Computed properties of Nb3WNi4Si4 (Pm)

Nb3WNi4Si4 was built from Nb3WPd4Si4 (Pm; itself made from NbPdSi by substitution) by replacing Pd by Ni.

How was it computed?
PBEsol: plane-wave DFT (VASP), gave the structure
MACE-MPA-0: machine-learned potential, relaxed for itself

Computing times, on virtual CPUs of a shared server
Method | k-points | One run
PBEsol (VASP) | 5×9×5 | 2.9 min on 4 CPUs
MACE-MPA-0 | n/a | under 1 s on 1 CPU
One run is the wall time to compute the 12-atom cell from scratch, at fixed geometry with those k-points, plus any analysis of its bands, orbitals and charges, which differs between methods.

The density of states is a broadened average over interpolated bands, and can be 20% or more from the value at the Fermi level itself. The properties listed below are for a state with no moment on Ni.

Where are the atoms?
The crystal is monoclinic (Pm). Its primitive cell in extended XYZ format, in Å:
12
Lattice="6.1458 0 0.031 0 3.6306 0 0.0366 0 7.0049" pbc="T T T"
Si 1.375 0 6.175
Si 4.4 0 4.367
Si 4.833 1.815 0.821
Si 1.75 1.815 2.692
Nb 6.043 0 2.309
Nb 0.122 1.815 4.735
Nb 2.975 0 1.208
Ni 5.208 0 6.531
Ni 2.144 0 4.003
Ni 4.031 1.815 3.041
Ni 0.991 1.815 0.492
W 3.222 1.815 5.842

What does the calculation predict?
Method | Formation energy (eV/atom) | Volume per atom (Å³) | Bulk modulus (GPa) | Density of states within 0.4 eV of E_F (states/eV per atom)
PBEsol | −0.712 | 13.02 | n/a | 0.57
MACE-MPA-0 | −0.641 | 13.34 | 216 | n/a

It has no band gap in PBEsol, and the states at the Fermi level are mainly Ni d and Nb d.

What is known of its stability?
At 0 K, MACE-MPA-0 finds no imaginary vibration in a supercell of 48 atoms.